Relaxed structures: Mo3Se4

In Mo3Se4, every Mo atom was replaced by Cr or W. Each began in the structure of Mo3Se4, and the atoms and the lattice relaxed within its symmetry.

Mo3Se4 (R-3), relaxed in r2SCAN (VASP):
{"group": "R-3", "cell": {"a": 9.726, "c": 11.357}, "sites": [["Mo", "18f", 0.0151, 0.1644, 0.3987], ["Se", "6c", 0, 0, 0.22], ["Se", "18f", 0.0114, 0.375, 0.2497]]}

Mo3Se4 (R-3), relaxed in PBEsol (GPAW):
{"group": "R-3", "cell": {"a": 9.459, "c": 11.179}, "sites": [["Mo", "18f", 0.0194, 0.1721, 0.3943], ["Se", "6c", 0, 0, 0.2148], ["Se", "18f", 0.0041, 0.3751, 0.2481]]}

Cr3Se4 (R-3), relaxed in PBEsol (GPAW):
{"group": "R-3", "cell": {"a": 9.046, "c": 10.48}, "sites": [["Cr", "18f", 0.0159, 0.1651, 0.3964], ["Se", "6c", 0, 0, 0.2139], ["Se", "18f", 0.0096, 0.3744, 0.2495]]}

W3Se4 (R-3), relaxed in PBEsol (GPAW):
{"group": "R-3", "cell": {"a": 9.483, "c": 11.156}, "sites": [["Se", "6c", 0, 0, 0.2124], ["Se", "18f", 0.0008, 0.3757, 0.2488], ["W", "18f", 0.0208, 0.1724, 0.3943]]}

Cr3Se4 (R-3), held on the lattice of Mo3Se4, relaxed in r2SCAN (VASP):
{"group": "R-3", "cell": {"a": 9.71, "c": 11.358}, "sites": [["Cr", "18f", 0.0062, 0.1493, 0.4093], ["Se", "6c", 0, 0, 0.2395], ["Se", "18f", 0.0131, 0.2984, 0.5854]]}

Cr3Se4 (R-3), held on the lattice of Mo3Se4, relaxed in PBEsol (GPAW):
{"group": "R-3", "cell": {"a": 9.458, "c": 11.172}, "sites": [["Cr", "18f", 0.0063, 0.1543, 0.4063], ["Se", "6c", 0, 0, 0.2352], ["Se", "18f", 0.0141, 0.306, 0.5841]]}
